Relaxed structures: Ta5W2C7

Biaxial strain was applied to Ta5W2C7 in the (0001) plane. Positive strain is tensile. Indices refer to the conventional cell of the ordered crystal (R-3m). On the cubic axes of the simpler crystal in which Ta and W aren't told apart, (0001) is of the type {111}. The atoms and the rest of the lattice relaxed, so that the only stress is the imposed one.

Ta5W2C7 (R-3m), +0.75% biaxial strain in the (0001) plane, relaxed in r2SCAN:
{"group": "R-3m", "cell": {"a": 3.16, "c": 53.417}, "sites": [["C", "3a", 0, 0, 0], ["C", "6c", 0, 0, 0.1426], ["C", "6c", 0, 0, 0.2872], ["C", "6c", 0, 0, 0.4275], ["Ta", "3b", 0, 0, 0.5], ["Ta", "6c", 0, 0, 0.0699], ["Ta", "6c", 0, 0, 0.2146], ["W", "6c", 0, 0, 0.3575]]}

Ta5W2C7 (R-3m), +0.75% biaxial strain in the (0001) plane, relaxed in PBE:
{"group": "R-3m", "cell": {"a": 3.17, "c": 53.575}, "sites": [["C", "3a", 0, 0, 0], ["C", "6c", 0, 0, 0.1426], ["C", "6c", 0, 0, 0.2873], ["C", "6c", 0, 0, 0.4275], ["Ta", "3b", 0, 0, 0.5], ["Ta", "6c", 0, 0, 0.07], ["Ta", "6c", 0, 0, 0.2146], ["W", "6c", 0, 0, 0.3573]]}

Ta5W2C7 (R-3m), +1.5% biaxial strain in the (0001) plane, relaxed in r2SCAN:
{"group": "R-3m", "cell": {"a": 3.184, "c": 53.103}, "sites": [["C", "3a", 0, 0, 0], ["C", "6c", 0, 0, 0.1425], ["C", "6c", 0, 0, 0.2873], ["C", "6c", 0, 0, 0.4275], ["Ta", "3b", 0, 0, 0.5], ["Ta", "6c", 0, 0, 0.0698], ["Ta", "6c", 0, 0, 0.2146], ["W", "6c", 0, 0, 0.3574]]}

Ta5W2C7 (R-3m), +1.5% biaxial strain in the (0001) plane, relaxed in PBE:
{"group": "R-3m", "cell": {"a": 3.194, "c": 53.227}, "sites": [["C", "3a", 0, 0, 0], ["C", "6c", 0, 0, 0.1425], ["C", "6c", 0, 0, 0.2874], ["C", "6c", 0, 0, 0.4275], ["Ta", "3b", 0, 0, 0.5], ["Ta", "6c", 0, 0, 0.0699], ["Ta", "6c", 0, 0, 0.2147], ["W", "6c", 0, 0, 0.3572]]}

Ta5W2C7 (R-3m), +2.25% biaxial strain in the (0001) plane, relaxed in r2SCAN:
{"group": "R-3m", "cell": {"a": 3.207, "c": 52.793}, "sites": [["C", "3a", 0, 0, 0], ["C", "6c", 0, 0, 0.1425], ["C", "6c", 0, 0, 0.2874], ["C", "6c", 0, 0, 0.4275], ["Ta", "3b", 0, 0, 0.5], ["Ta", "6c", 0, 0, 0.0698], ["Ta", "6c", 0, 0, 0.2146], ["W", "6c", 0, 0, 0.3573]]}

Ta5W2C7 (R-3m), +2.25% biaxial strain in the (0001) plane, relaxed in PBE:
{"group": "R-3m", "cell": {"a": 3.218, "c": 52.904}, "sites": [["C", "3a", 0, 0, 0], ["C", "6c", 0, 0, 0.1425], ["C", "6c", 0, 0, 0.2874], ["C", "6c", 0, 0, 0.4274], ["Ta", "3b", 0, 0, 0.5], ["Ta", "6c", 0, 0, 0.0699], ["Ta", "6c", 0, 0, 0.2147], ["W", "6c", 0, 0, 0.3571]]}

Ta5W2C7 (R-3m), +2.25% biaxial strain in the (0001) plane, other dimensions held, relaxed in r2SCAN:
{"group": "R-3m", "cell": {"a": 3.207, "c": 53.73}, "sites": [["C", "3a", 0, 0, 0], ["C", "6c", 0, 0, 0.1426], ["C", "6c", 0, 0, 0.2873], ["C", "6c", 0, 0, 0.4275], ["Ta", "3b", 0, 0, 0.5], ["Ta", "6c", 0, 0, 0.0697], ["Ta", "6c", 0, 0, 0.2145], ["W", "6c", 0, 0, 0.3577]]}

Ta5W2C7 (R-3m), +2.25% biaxial strain in the (0001) plane, other dimensions held, relaxed in PBE:
{"group": "R-3m", "cell": {"a": 3.218, "c": 53.881}, "sites": [["C", "3a", 0, 0, 0], ["C", "6c", 0, 0, 0.1426], ["C", "6c", 0, 0, 0.2873], ["C", "6c", 0, 0, 0.4275], ["Ta", "3b", 0, 0, 0.5], ["Ta", "6c", 0, 0, 0.0699], ["Ta", "6c", 0, 0, 0.2146], ["W", "6c", 0, 0, 0.3574]]}
